Relaxed structures: TaMo

Biaxial strain was applied to TaMo in the (100) plane. Positive strain is tensile. The atoms and the rest of the lattice relaxed, so that the only stress is the imposed one.

TaMo (Cmmm), +0.75% biaxial strain in the (100) plane, relaxed in PBE (Quantum ESPRESSO):
{"group": "Cmmm", "cell": {"a": 3.217, "b": 4.695, "c": 4.514}, "sites": [["Mo", "2c", 0, 0.5, 0.5], ["Ta", "2a", 0, 0, 0]]}

TaMo (Cmmm), +1.5% biaxial strain in the (100) plane, relaxed in PBE (Quantum ESPRESSO):
{"group": "Cmmm", "cell": {"a": 3.197, "b": 4.73, "c": 4.548}, "sites": [["Mo", "2c", 0, 0.5, 0.5], ["Ta", "2a", 0, 0, 0]]}

TaMo (Cmmm), +2.25% biaxial strain in the (100) plane, relaxed in PBE (Quantum ESPRESSO):
{"group": "Cmmm", "cell": {"a": 3.177, "b": 4.765, "c": 4.581}, "sites": [["Mo", "2c", 0, 0.5, 0.5], ["Ta", "2a", 0, 0, 0]]}

TaMo (Cmmm), +2.25% biaxial strain in the (100) plane, other dimensions held, relaxed in PBE (Quantum ESPRESSO):
{"group": "Cmmm", "cell": {"a": 3.238, "b": 4.765, "c": 4.581}, "sites": [["Mo", "2c", 0, 0.5, 0.5], ["Ta", "2a", 0, 0, 0]]}
